Relaxed structures: InAlN2

In InAlN2, every N atom was replaced by P or Sb. Each began in the structure of InAlN2, and the atoms and the lattice relaxed within its symmetry.

InAlN2 (Pmn21), relaxed in PBEsol (VASP):
{"group": "Pmn2_1", "cell": {"a": 3.296, "b": 5.844, "c": 5.289}, "sites": [["Al", "2a", 0, 0.4201, 0.5021], ["In", "2a", 0, 0.099, 0.0029], ["N", "2a", 0, 0.1119, 0.5973], ["N", "2a", 0, 0.4497, 0.1378]]}

InAlN2 (Pmn21), relaxed in r2SCAN+D4 (VASP):
{"group": "Pmn2_1", "cell": {"a": 3.285, "b": 5.849, "c": 5.264}, "sites": [["Al", "2a", 0, 0.4197, 0.5024], ["In", "2a", 0, 0.0997, 0.0037], ["N", "2a", 0, 0.1131, 0.5957], ["N", "2a", 0, 0.4503, 0.1382]]}

InAlP2 (Pmn21), relaxed in PBEsol (VASP):
{"group": "Pmn2_1", "cell": {"a": 4.001, "b": 6.935, "c": 6.555}, "sites": [["Al", "2a", 0, 0.421, 0.4976], ["In", "2a", 0, 0.0911, 0.9978], ["P", "2a", 0, 0.0995, 0.6122], ["P", "2a", 0, 0.4359, 0.1324]]}

InAlP2 (Pmn21), relaxed in r2SCAN+D4 (VASP):
{"group": "Pmn2_1", "cell": {"a": 3.993, "b": 6.939, "c": 6.55}, "sites": [["Al", "2a", 0, 0.421, 0.4981], ["In", "2a", 0, 0.0912, 0.9974], ["P", "2a", 0, 0.1006, 0.6115], ["P", "2a", 0, 0.436, 0.1331]]}

InAlSb2 (Pmn21), relaxed in PBEsol (VASP):
{"group": "Pmn2_1", "cell": {"a": 4.475, "b": 7.736, "c": 7.344}, "sites": [["Al", "2a", 0, 0.4205, 0.4971], ["In", "2a", 0, 0.0897, 0.9974], ["Sb", "2a", 0, 0.0957, 0.6149], ["Sb", "2a", 0, 0.4318, 0.1305]]}
